HfMo7 (P4/mmm)

This crystal was derived from TiMo7 (P4/mmm) by replacing Ti by Hf.

Method
VASP relaxed the cell in r2SCAN, with PBE PAW potentials (Mo_sv, Hf_pv), a 500 eV cutoff, Gaussian smearing of 0.1 eV. A copy was also relaxed with PBEsol (Quantum ESPRESSO) and the machine-learned potential MACE-MPA-0.

Computing times, on virtual CPUs of a shared Intel Xeon server
Method | k-points | One run
r2SCAN (VASP) | 8×8×6 | not given
r2SCAN (GPAW) | 8×8×6 | 3.4 min on 8 CPUs
PBEsol (Quantum ESPRESSO) | 8×8×6 | not given
MS0 (VASP) | 8×8×6 | not given
SCAN (VASP) | 8×8×6 | not given
MACE-MPA-0 | n/a | under 1 s on 1 CPU
One run is the wall time to compute the 8-atom cell from scratch, at fixed geometry with those k-points, plus any analysis of its bands, orbitals and charges, which differs between methods.

The density of states is a broadened average over interpolated bands, and can be 20% or more from the value at the Fermi level itself.

Properties
Formation energy (eV/atom): r2SCAN gives −0.045, PBEsol gives −0.046, MACE-MPA-0 gives −0.048
Volume per atom (Å³): r2SCAN gives 16.19, PBEsol gives 15.77, MACE-MPA-0 gives 16.28
Bulk modulus (GPa): MACE-MPA-0 gives 290
Density of states at E_F (states/eV per atom): r2SCAN gives 0.49, PBEsol gives 0.50

It has no band gap in r2SCAN, and the states at the Fermi level are mainly Mo d.

Stability
At 0 K, MACE-MPA-0 finds no imaginary vibration in a supercell of 64 atoms.

Structure
The crystal is tetragonal (P4/mmm). Its primitive cell in JSON:
{"lattice_angstrom": [[4.4992, 0.0, 0.0], [0.0, 4.4992, 0.0], [0.0, 0.0, 6.3964]], "species": ["Hf", "Mo", "Mo", "Mo", "Mo", "Mo", "Mo", "Mo"], "fractional": [[0.0, 0.0, 0.0], [0.0, 0.0, 0.5], [0.5, 0.5, 0.0], [0.5, 0.5, 0.5], [0.0, 0.5, 0.2567], [0.0, 0.5, 0.7433], [0.5, 0.0, 0.2567], [0.5, 0.0, 0.7433]]}